Relaxed structures: LiMgSb

In LiMgSb, every Sb atom was replaced by P, As or Bi. Each began in the structure of LiMgSb, and the atoms and the lattice relaxed within its symmetry.

LiMgP (P4/nmm), relaxed in PBEsol:
{"group": "P4/nmm", "origin": 2, "cell": {"a": 3.805, "c": 6.497}, "sites": [["Li", "2a", 0.25, 0.75, 0], ["Mg", "2c", 0.25, 0.25, 0.6478], ["P", "2c", 0.25, 0.25, 0.2515]]}

LiMgAs (P4/nmm), held on the lattice of LiMgSb, relaxed in PBEsol:
{"group": "P4/nmm", "origin": 2, "cell": {"a": 4.213, "c": 7.141}, "sites": [["As", "2c", 0.25, 0.25, 0.2566], ["Li", "2a", 0.25, 0.75, 0], ["Mg", "2c", 0.25, 0.25, 0.6381]]}
